Relaxed structures: PbGeO3

In PbGeO3, a fraction x of the Ge atoms was replaced by Si. Every composition used one cell of 10 atoms with 2 of these sites, and the atoms and the lattice relaxed.

PbSiO3 (Cm), unstable to distortion according to a learned potential, relaxed in LDA (Quantum ESPRESSO):
{"group": "Cm", "cell": {"a": 14.131, "b": 2.81, "c": 7.052, "beta": 98.88}, "sites": [["O", "2a", 0.0547, 0.5, 0.7419], ["O", "2a", 0.1502, 0, 0.0294], ["O", "2a", 0.2016, 0, 0.6778], ["O", "2a", 0.3293, 0.5, 0.5261], ["O", "2a", 0.3536, 0.5, 0.8442], ["O", "2a", 0.4805, 0, 0.2294], ["Pb", "2a", 0.1322, 0.5, 0.2823], ["Pb", "2a", 0.3641, 0.5, 0.1827], ["Si", "2a", 0.1137, 0, 0.801], ["Si", "2a", 0.3199, 0, 0.685]]}
